Relaxed structures: In4GaAs5

In In4GaAs5, every As atom was replaced by N, P or Sb. Each began in the structure of In4GaAs5, and the atoms and the lattice relaxed within its symmetry.

In4GaAs5 (R-3m), unstable to distortion according to a learned potential, relaxed in PBEsol (VASP):
{"group": "R-3m", "cell": {"a": 3.938, "c": 48.688}, "sites": [["As", "3a", 0, 0, 0], ["As", "6c", 0, 0, 0.1958], ["As", "6c", 0, 0, 0.4016], ["Ga", "3b", 0, 0, 0.5], ["In", "6c", 0, 0, 0.1022], ["In", "6c", 0, 0, 0.2993]]}

In4GaN5 (R-3m), unstable to distortion according to a learned potential, relaxed in r2SCAN (VASP):
{"group": "R-3m", "cell": {"a": 3.237, "c": 39.729}, "sites": [["Ga", "3b", 0, 0, 0.5], ["In", "6c", 0, 0, 0.1026], ["In", "6c", 0, 0, 0.2991], ["N", "3a", 0, 0, 0], ["N", "6c", 0, 0, 0.1959], ["N", "6c", 0, 0, 0.4017]]}

In4GaP5 (R-3m), unstable to distortion according to a learned potential, relaxed in PBEsol (VASP):
{"group": "R-3m", "cell": {"a": 3.801, "c": 46.851}, "sites": [["Ga", "3b", 0, 0, 0.5], ["In", "6c", 0, 0, 0.1024], ["In", "6c", 0, 0, 0.2992], ["P", "3a", 0, 0, 0], ["P", "6c", 0, 0, 0.1958], ["P", "6c", 0, 0, 0.4016]]}

In4GaSb5 (R-3m), unstable to distortion according to a learned potential, relaxed in PBEsol (VASP):
{"group": "R-3m", "cell": {"a": 4.238, "c": 51.318}, "sites": [["Ga", "3b", 0, 0, 0.5], ["In", "6c", 0, 0, 0.1024], ["In", "6c", 0, 0, 0.299], ["Sb", "3a", 0, 0, 0], ["Sb", "6c", 0, 0, 0.1957], ["Sb", "6c", 0, 0, 0.4021]]}

In4GaP5 (R-3m), held on the lattice of In4GaAs5, relaxed in r2SCAN (VASP):
{"group": "R-3m", "cell": {"a": 3.961, "c": 48.892}, "sites": [["Ga", "3b", 0, 0, 0.5], ["In", "6c", 0, 0, 0.1019], ["In", "6c", 0, 0, 0.2993], ["P", "3a", 0, 0, 0], ["P", "6c", 0, 0, 0.1963], ["P", "6c", 0, 0, 0.4014]]}

In4GaP5 (R-3m), held on the lattice of In4GaAs5, relaxed in PBEsol (VASP):
{"group": "R-3m", "cell": {"a": 3.938, "c": 48.684}, "sites": [["Ga", "3b", 0, 0, 0.5], ["In", "6c", 0, 0, 0.1021], ["In", "6c", 0, 0, 0.2993], ["P", "3a", 0, 0, 0], ["P", "6c", 0, 0, 0.1959], ["P", "6c", 0, 0, 0.4015]]}
